Relaxed structures: CdSnSe2

In CdSnSe2, every Se atom was replaced by O or Te. Each began in the structure of CdSnSe2, and the atoms and the lattice relaxed within its symmetry.

CdSnTe2 (P4mm), unstable to distortion according to a learned potential, relaxed in rev-vdW-DF2 (VASP):
{"group": "P4mm", "cell": {"a": 5.612, "c": 4.067}, "sites": [["Cd", "1b", 0.5, 0.5, 0.774], ["Sn", "1a", 0, 0, 0.3173], ["Te", "2c", 0, 0.5, 0.9543]]}
